Computed properties of InAsS2 (C2/m)

InAsS2 was built from InBiS2 (C2/m) by replacing Bi by As.

How was it computed?
Structure relaxed by r2SCAN in the program VASP. Also run on that structure: the hybrid HSE06 (VASP). Relaxed separately: PBEsol (VASP) and the machine-learned potential PET-OMat-S.

Computing times, on virtual CPUs of a shared Intel Xeon server
Method | k-points | One run
r2SCAN (VASP) | 10×6×10 | not given
r2SCAN (GPAW) | 10×6×10 | 15 min on 8 CPUs
PBEsol (VASP) | 10×6×10 | not given
TPSS (VASP) | 10×6×10 | not given
HSE06 (VASP) | 10×6×10 | not given
PET-OMat-S | n/a | under 1 s on 1 CPU
One run is the wall time to compute the 8-atom cell from scratch, at fixed geometry with those k-points, plus any analysis of its bands, orbitals and charges, which differs between methods. HSE06 (VASP) takes its exact exchange from every second k-point along each axis.

The cell's proportions changed by 24% as it relaxed. The formation energy's elemental references include the S8 molecule.

Where are the atoms?
The crystal is monoclinic, C2/m (No. 12), with a = 16.281 Å, b = 3.773 Å, c = 6.698 Å, β = 97.1°. Its sites are S 4i (0.0960, 0, 0.359), 4i (0.4175, 0, 0.158); In 2a (0, 0, 0), 2d (0, 1/2, 1/2); As 4i (0.2364, 0, 0.371). In has 6 S at 2.51 to 2.70 Å.

What does the calculation predict?
Property | r2SCAN | HSE06 | PBEsol | PET-OMat-S
Band gap (eV) | 1.22 | 1.66 | 0.84 | n/a
Formation energy (eV/atom) | −0.465 | n/a | −0.339 | −0.327
Volume per atom (Å³) | 25.52 | n/a | 24.76 | 26.32
Bulk modulus (GPa) | n/a | n/a | n/a | 32
Harmonic-mean electron mass (m_e) | 0.291 | n/a | 0.196 | n/a
Harmonic-mean hole mass (m_e) | 0.79 | n/a | 0.55 | n/a

In r2SCAN the gap is indirect; the valence edge is mainly S p and As p; the conduction edge is mainly As p, S p and S s.

What is known of its stability?
At 0 K, PET-OMat-S finds a vibration that is very soft or unstable.